Relaxed structures: ScAlO3

Biaxial strain was applied to ScAlO3 in the (0001) plane. Positive strain is tensile. The atoms and the rest of the lattice relaxed, so that the only stress is the imposed one.

ScAlO3 (R3), relaxed in PBEsol (Quantum ESPRESSO):
{"group": "R3", "cell": {"a": 5.053, "c": 27.129}, "sites": [["Al", "3a", 0, 0, 0.2973], ["Al", "3a", 0, 0, 0.5533], ["Al", "3a", 0, 0, 0.8021], ["Al", "3a", 0, 0, 0.9475], ["O", "9b", 0.0071, 0.6899, 0.2517], ["O", "9b", 0.0145, 0.7196, 0.753], ["O", "9b", 0.0155, 0.3853, 0.1698], ["O", "9b", 0.0163, 0.3806, 0.663], ["Sc", "3a", 0, 0, 0.0519], ["Sc", "3a", 0, 0, 0.1952], ["Sc", "3a", 0, 0, 0.4484], ["Sc", "3a", 0, 0, 0.6921]]}

ScAlO3 (R3), -0.5% biaxial strain in the (0001) plane, relaxed in PBEsol (Quantum ESPRESSO):
{"group": "R3", "cell": {"a": 5.028, "c": 27.235}, "sites": [["Al", "3a", 0, 0, 0.2971], ["Al", "3a", 0, 0, 0.5533], ["Al", "3a", 0, 0, 0.8021], ["Al", "3a", 0, 0, 0.9476], ["O", "9b", 0.007, 0.6896, 0.2517], ["O", "9b", 0.0147, 0.7193, 0.753], ["O", "9b", 0.0151, 0.3854, 0.1698], ["O", "9b", 0.0161, 0.3802, 0.6629], ["Sc", "3a", 0, 0, 0.0517], ["Sc", "3a", 0, 0, 0.1953], ["Sc", "3a", 0, 0, 0.4486], ["Sc", "3a", 0, 0, 0.6922]]}

ScAlO3 (R3), -1% biaxial strain in the (0001) plane, relaxed in PBEsol (Quantum ESPRESSO):
{"group": "R3", "cell": {"a": 5.002, "c": 27.343}, "sites": [["Al", "3a", 0, 0, 0.0523], ["Al", "3a", 0, 0, 0.198], ["Al", "3a", 0, 0, 0.4467], ["Al", "3a", 0, 0, 0.7032], ["O", "9b", 0.0226, 0.6734, 0.415], ["O", "9b", 0.0465, 0.3492, 0.6706], ["O", "9b", 0.0521, 0.348, 0.1635], ["O", "9b", 0.0524, 0.6816, 0.9136], ["Sc", "3a", 0, 0, 0.3077], ["Sc", "3a", 0, 0, 0.5511], ["Sc", "3a", 0, 0, 0.8045], ["Sc", "3a", 0, 0, 0.9485]]}

ScAlO3 (R3), -1.5% biaxial strain in the (0001) plane, relaxed in PBEsol (Quantum ESPRESSO):
{"group": "R3", "cell": {"a": 4.977, "c": 27.452}, "sites": [["Al", "3a", 0, 0, 0.2966], ["Al", "3a", 0, 0, 0.5533], ["Al", "3a", 0, 0, 0.8019], ["Al", "3a", 0, 0, 0.9479], ["O", "9b", 0.0066, 0.689, 0.2517], ["O", "9b", 0.0142, 0.3853, 0.1699], ["O", "9b", 0.015, 0.7188, 0.753], ["O", "9b", 0.0157, 0.3794, 0.6627], ["Sc", "3a", 0, 0, 0.0514], ["Sc", "3a", 0, 0, 0.1957], ["Sc", "3a", 0, 0, 0.4491], ["Sc", "3a", 0, 0, 0.6924]]}

ScAlO3 (R3), -1.5% biaxial strain in the (0001) plane, other dimensions held, relaxed in PBEsol (Quantum ESPRESSO):
{"group": "R3", "cell": {"a": 4.977, "c": 27.129}, "sites": [["Al", "3a", 0, 0, 0.2966], ["Al", "3a", 0, 0, 0.5532], ["Al", "3a", 0, 0, 0.8021], ["Al", "3a", 0, 0, 0.9475], ["O", "9b", 0.007, 0.6894, 0.2517], ["O", "9b", 0.0146, 0.3866, 0.17], ["O", "9b", 0.0154, 0.3802, 0.6628], ["O", "9b", 0.0158, 0.72, 0.7532], ["Sc", "3a", 0, 0, 0.0515], ["Sc", "3a", 0, 0, 0.1951], ["Sc", "3a", 0, 0, 0.4486], ["Sc", "3a", 0, 0, 0.6921]]}
